Relaxed structures: K2CaC2O6

In K2CaC2O6, one K atom in 8 was replaced by Na, Sr or Ba. All runs used one cell of 44 atoms, in which the atoms and the lattice relaxed.

K2CaC2O6 (R-3m), relaxed in PBE (Quantum ESPRESSO):
{"group": "R-3m", "cell": {"a": 5.431, "c": 18.561}, "sites": [["C", "6c", 0, 0, 0.4109], ["Ca", "3a", 0, 0, 0], ["K", "6c", 0, 0, 0.2103], ["O", "18h", 0.0571, 0.5286, 0.2552]]}

Na substituting for K in K2CaC2O6 (R-3m), 1 in 8, relaxed in PBE (Quantum ESPRESSO):
{"group": "R3m", "cell": {"a": 10.82, "c": 18.647}, "sites": [["C", "3a", 0, 0, 0.4114], ["C", "3a", 0, 0, 0.5895], ["C", "9b", 0.0013, 0.5006, 0.4094], ["C", "9b", 0.1699, 0.3397, 0.921], ["Ca", "3a", 0, 0, 0.9978], ["Ca", "9b", 0.1673, 0.3346, 0.334], ["K", "3a", 0, 0, 0.7903], ["K", "9b", 0.0015, 0.5008, 0.2084], ["K", "9b", 0.0099, 0.5049, 0.7918], ["Na", "3a", 0, 0, 0.2406], ["O", "9b", 0.0693, 0.1386, 0.4116], ["O", "9b", 0.1006, 0.2013, 0.9207], ["O", "9b", 0.1386, 0.0693, 0.5889], ["O", "9b", 0.1967, 0.0983, 0.0728], ["O", "18c", 0.0274, 0.2626, 0.7453], ["O", "18c", 0.1017, 0.4103, 0.9204]]}

Na substituting for K in K2CaC2O6 (R-3m), 1 in 8, relaxed in r2SCAN (VASP):
{"group": "R3m", "cell": {"a": 10.739, "c": 17.963}, "sites": [["C", "3a", 0, 0, 0.4135], ["C", "3a", 0, 0, 0.5877], ["C", "9b", 0.1667, 0.3335, 0.7458], ["C", "9b", 0.1698, 0.3397, 0.9192], ["Ca", "3a", 0, 0, 0.9995], ["Ca", "9b", 0.0004, 0.5002, 0.0002], ["K", "3a", 0, 0, 0.7912], ["K", "9b", 0.0009, 0.5004, 0.2082], ["K", "9b", 0.0042, 0.5021, 0.7921], ["Na", "3a", 0, 0, 0.2225], ["O", "9b", 0.0695, 0.139, 0.4138], ["O", "9b", 0.1003, 0.2006, 0.9211], ["O", "9b", 0.139, 0.0695, 0.5872], ["O", "9b", 0.1945, 0.0973, 0.0788], ["O", "18c", 0.0276, 0.2637, 0.7467], ["O", "18c", 0.1014, 0.4102, 0.9177]]}

Sr substituting for K in K2CaC2O6 (R-3m), 1 in 8, spin-polarized, relaxed in PBE (Quantum ESPRESSO):
{"group": "R3m", "cell": {"a": 10.868, "c": 18.888}, "sites": [["C", "3a", 0, 0, 0.4041], ["C", "3a", 0, 0, 0.5864], ["C", "9b", 0.1713, 0.3427, 0.7442], ["C", "9b", 0.1778, 0.3556, 0.9301], ["Ca", "3a", 0, 0, 0.0015], ["Ca", "9b", 0.1675, 0.335, 0.331], ["K", "3a", 0, 0, 0.7547], ["K", "9b", 0.1715, 0.3429, 0.1188], ["K", "9b", 0.1745, 0.3491, 0.5492], ["O", "9b", 0.069, 0.1379, 0.4047], ["O", "9b", 0.105, 0.5525, 0.621], ["O", "9b", 0.1381, 0.069, 0.5863], ["O", "9b", 0.1879, 0.094, 0.0911], ["O", "18c", 0.0339, 0.2747, 0.7381], ["O", "18c", 0.1081, 0.422, 0.9159], ["Sr", "3a", 0, 0, 0.1997]]}

Sr substituting for K in K2CaC2O6 (R-3m), 1 in 8, spin-polarized, relaxed in r2SCAN (VASP):
{"group": "R3m", "cell": {"a": 10.803, "c": 18.23}, "sites": [["C", "3a", 0, 0, 0.4068], ["C", "3a", 0, 0, 0.584], ["C", "9b", 0.1711, 0.3422, 0.7457], ["C", "9b", 0.1786, 0.3573, 0.9298], ["Ca", "3a", 0, 0, 0.9992], ["Ca", "9b", 0.1675, 0.335, 0.3311], ["K", "3a", 0, 0, 0.7509], ["K", "9b", 0.1702, 0.3403, 0.1192], ["K", "9b", 0.1739, 0.3479, 0.5456], ["O", "9b", 0.0691, 0.1382, 0.4071], ["O", "9b", 0.1006, 0.5503, 0.6246], ["O", "9b", 0.1383, 0.0691, 0.5843], ["O", "9b", 0.1878, 0.0939, 0.0911], ["O", "18c", 0.0332, 0.2736, 0.7401], ["O", "18c", 0.1082, 0.4227, 0.9141], ["Sr", "3a", 0, 0, 0.199]]}

Ba substituting for K in K2CaC2O6 (R-3m), 1 in 8, spin-polarized, relaxed in PBE (Quantum ESPRESSO) (doubtful):
{"group": "R3m", "cell": {"a": 10.904, "c": 18.705}, "sites": [["Ba", "3a", 0, 0, 0.2068], ["C", "3a", 0, 0, 0.4065], ["C", "3a", 0, 0, 0.588], ["C", "9b", 0.1682, 0.3365, 0.7461], ["C", "9b", 0.1691, 0.3383, 0.9245], ["Ca", "3a", 0, 0, 0.0008], ["Ca", "9b", 0.169, 0.338, 0.3328], ["K", "3a", 0, 0, 0.7817], ["K", "9b", 0.1676, 0.3353, 0.5464], ["K", "9b", 0.1721, 0.3441, 0.117], ["O", "9b", 0.0689, 0.1378, 0.4068], ["O", "9b", 0.1007, 0.2014, 0.93], ["O", "9b", 0.1378, 0.0689, 0.5876], ["O", "9b", 0.1919, 0.096, 0.0851], ["O", "18c", 0.0306, 0.268, 0.7438], ["O", "18c", 0.1011, 0.4088, 0.9207]]}

Ba substituting for K in K2CaC2O6 (R-3m), 1 in 8, spin-polarized, relaxed in r2SCAN (VASP):
{"group": "R3m", "cell": {"a": 10.793, "c": 17.963}, "sites": [["Ba", "3a", 0, 0, 0.2095], ["C", "3a", 0, 0, 0.4093], ["C", "3a", 0, 0, 0.5835], ["C", "9b", 0.1676, 0.3352, 0.9182], ["C", "9b", 0.1676, 0.3352, 0.7513], ["Ca", "3a", 0, 0, 0.0009], ["Ca", "9b", 0.17, 0.3399, 0.3335], ["K", "3a", 0, 0, 0.7927], ["K", "9b", 0.1673, 0.3347, 0.5424], ["K", "9b", 0.171, 0.342, 0.1202], ["O", "9b", 0.0692, 0.1383, 0.409], ["O", "9b", 0.0985, 0.197, 0.9228], ["O", "9b", 0.1383, 0.0692, 0.5834], ["O", "9b", 0.1916, 0.0958, 0.0869], ["O", "18c", 0.029, 0.2663, 0.7479], ["O", "18c", 0.0991, 0.4067, 0.9188]]}
